Relaxed structures: MgSnO3

A uniaxial stress strained MgSnO3 along [0001]. Positive strain is tensile. The atoms and the rest of the lattice relaxed, so that the only stress is the imposed one.

MgSnO3 (R-3), -0.75% uniaxial strain along [0001], relaxed in PBEsol (VASP):
{"group": "R-3", "cell": {"a": 5.287, "c": 13.994}, "sites": [["Mg", "6c", 0, 0, 0.357], ["O", "18f", 0.0047, 0.3017, 0.7506], ["Sn", "6c", 0, 0, 0.1467]]}

MgSnO3 (R-3), +0.75% uniaxial strain along [0001], relaxed in PBEsol (VASP):
{"group": "R-3", "cell": {"a": 5.271, "c": 14.206}, "sites": [["Mg", "6c", 0, 0, 0.3563], ["O", "18f", 0.0048, 0.7026, 0.7509], ["Sn", "6c", 0, 0, 0.1475]]}

MgSnO3 (R-3), +1.5% uniaxial strain along [0001], relaxed in PBEsol (VASP):
{"group": "R-3", "cell": {"a": 5.263, "c": 14.312}, "sites": [["Mg", "6c", 0, 0, 0.356], ["O", "18f", 0.0048, 0.3024, 0.7511], ["Sn", "6c", 0, 0, 0.1479]]}

MgSnO3 (R-3), +1.5% uniaxial strain along [0001], other dimensions held, relaxed in PBEsol (VASP):
{"group": "R-3", "cell": {"a": 5.279, "c": 14.312}, "sites": [["Mg", "6c", 0, 0, 0.3562], ["O", "18f", 0.0053, 0.7028, 0.7511], ["Sn", "6c", 0, 0, 0.1479]]}
